Relaxed structures: Ca2BiO4

One point defect at a time was put into Ca2BiO4: O vacancy; Ca vacancy; Bi vacancy. The perfect cell has 56 atoms. Its lattice was held, and the atoms relaxed.

Ca2BiO4 (Fd-3m), relaxed in r2SCAN:
{"group": "Fd-3m", "origin": 2, "cell": {"a": 9.551}, "sites": [["Bi", "8a", 0.125, 0.125, 0.125], ["Ca", "16d", 0, 0, 0.5], ["O", "32e", 0.0045, 0.0045, 0.7455]]}

Ca2BiO4 (Fd-3m), relaxed in PBEsol:
{"group": "Fd-3m", "origin": 2, "cell": {"a": 9.513}, "sites": [["Bi", "8a", 0.125, 0.125, 0.125], ["Ca", "16d", 0, 0, 0.5], ["O", "32e", 0.005, 0.005, 0.745]]}

A neutral O vacancy in Ca2BiO4 (Fd-3m), 56-atom cell, relaxed in r2SCAN:
{"group": "R3m", "cell": {"a": 13.507, "c": 16.543}, "sites": [["Bi", "3a", 0, 0, 0.2509], ["Bi", "3a", 0, 0, 0.995], ["Bi", "9b", 0.0007, 0.5004, 0.0018], ["Bi", "9b", 0.1677, 0.3354, 0.5798], ["Ca", "3a", 0, 0, 0.6224], ["Ca", "9b", 0.0075, 0.5038, 0.6281], ["Ca", "9b", 0.0892, 0.1784, 0.78], ["Ca", "9b", 0.1687, 0.0844, 0.4586], ["Ca", "18c", 0.0005, 0.2485, 0.127], ["O", "3a", 0, 0, 0.3745], ["O", "9b", 0.0012, 0.5006, 0.8711], ["O", "9b", 0.0796, 0.1592, 0.5381], ["O", "9b", 0.0806, 0.1613, 0.0497], ["O", "9b", 0.1567, 0.0784, 0.7108], ["O", "9b", 0.1673, 0.0837, 0.2133], ["O", "9b", 0.1704, 0.3408, 0.711], ["O", "18c", 0.0106, 0.2492, 0.8718], ["O", "18c", 0.0855, 0.4092, 0.0446]]}

A neutral Ca vacancy in Ca2BiO4 (Fd-3m), 56-atom cell, relaxed in r2SCAN:
{"group": "R-3m", "cell": {"a": 13.507, "c": 16.543}, "sites": [["Bi", "6c", 0, 0, 0.1318], ["Bi", "18h", 0.0152, 0.5076, 0.8787], ["Ca", "9d", 0, 0.5, 0.5], ["Ca", "18f", 0, 0.2458, 0], ["Ca", "18h", 0.0819, 0.1639, 0.653], ["O", "6c", 0, 0, 0.274], ["O", "18h", 0.006, 0.503, 0.7529], ["O", "18h", 0.0882, 0.1764, 0.9186], ["O", "18h", 0.0942, 0.1883, 0.4107], ["O", "36i", 0.008, 0.2507, 0.7466]]}

A neutral Ca vacancy in Ca2BiO4 (Fd-3m), 56-atom cell, relaxed in PBEsol:
{"group": "R-3m", "cell": {"a": 13.454, "c": 16.477}, "sites": [["Bi", "6c", 0, 0, 0.1321], ["Bi", "18h", 0.0153, 0.5076, 0.879], ["Ca", "9d", 0, 0.5, 0.5], ["Ca", "18f", 0, 0.246, 0], ["Ca", "18h", 0.0822, 0.1645, 0.6533], ["O", "6c", 0, 0, 0.2721], ["O", "18h", 0.006, 0.503, 0.7519], ["O", "18h", 0.0878, 0.1757, 0.9183], ["O", "18h", 0.0936, 0.1873, 0.4096], ["O", "36i", 0.0097, 0.2518, 0.7462]]}

A neutral Bi vacancy in Ca2BiO4 (Fd-3m), 56-atom cell, relaxed in r2SCAN:
{"group": "P-43m", "cell": {"a": 9.551}, "sites": [["Bi", "3d", 0, 0, 0.5], ["Bi", "4e", 0.2512, 0.2512, 0.7488], ["Ca", "4e", 0.1267, 0.1267, 0.1267], ["Ca", "12i", 0.1251, 0.3769, 0.3769], ["O", "4e", 0.1207, 0.1207, 0.8793], ["O", "4e", 0.3347, 0.3347, 0.3347], ["O", "12i", 0.1203, 0.3758, 0.6242], ["O", "12i", 0.1213, 0.1213, 0.3752]]}

A neutral Bi vacancy in Ca2BiO4 (Fd-3m), 56-atom cell, relaxed in PBEsol:
{"group": "P-43m", "cell": {"a": 9.513}, "sites": [["Bi", "3d", 0, 0, 0.5], ["Bi", "4e", 0.251, 0.251, 0.749], ["Ca", "4e", 0.1267, 0.1267, 0.1267], ["Ca", "12i", 0.1242, 0.3766, 0.3766], ["O", "4e", 0.1201, 0.1201, 0.8799], ["O", "4e", 0.3338, 0.3338, 0.3338], ["O", "12i", 0.1202, 0.3767, 0.6233], ["O", "12i", 0.1227, 0.1227, 0.3744]]}
